Relaxed structures: MgInAlO4

One point defect at a time was put into MgInAlO4: In-on-Mg antisite; Mg-on-Al antisite. The perfect cell has 28 atoms. Its lattice was held, and the atoms relaxed.

A neutral In-on-Mg antisite in MgInAlO4 (R3m), 28-atom cell, relaxed in PBEsol (VASP):
{"group": "R3m", "cell": {"a": 6.57, "c": 25.172}, "sites": [["Al", "3a", 0, 0, 0.788], ["Al", "9b", 0.168, 0.336, 0.1193], ["In", "3a", 0, 0, 0.0012], ["In", "3a", 0, 0, 0.2184], ["In", "9b", 0.1691, 0.3382, 0.3384], ["Mg", "9b", 0.168, 0.336, 0.5492], ["O", "3a", 0, 0, 0.124], ["O", "3a", 0, 0, 0.2995], ["O", "3a", 0, 0, 0.7152], ["O", "3a", 0, 0, 0.8618], ["O", "9b", 0.0027, 0.5013, 0.2936], ["O", "9b", 0.0047, 0.5023, 0.7139], ["O", "9b", 0.1669, 0.3338, 0.4557], ["O", "9b", 0.1734, 0.3468, 0.1937]]}

A neutral Mg-on-Al antisite in MgInAlO4 (R3m), 28-atom cell, relaxed in PBEsol (VASP):
{"group": "R3m", "cell": {"a": 6.57, "c": 25.172}, "sites": [["Al", "9b", 0.168, 0.336, 0.1214], ["In", "3a", 0, 0, 0.0023], ["In", "9b", 0.1668, 0.3336, 0.3364], ["Mg", "3a", 0, 0, 0.2156], ["Mg", "3a", 0, 0, 0.7875], ["Mg", "9b", 0.0008, 0.5004, 0.2152], ["O", "3a", 0, 0, 0.123], ["O", "3a", 0, 0, 0.2944], ["O", "3a", 0, 0, 0.7098], ["O", "3a", 0, 0, 0.8676], ["O", "9b", 0.0019, 0.501, 0.8629], ["O", "9b", 0.002, 0.501, 0.7137], ["O", "9b", 0.0191, 0.5096, 0.1232], ["O", "9b", 0.1671, 0.3341, 0.6271]]}
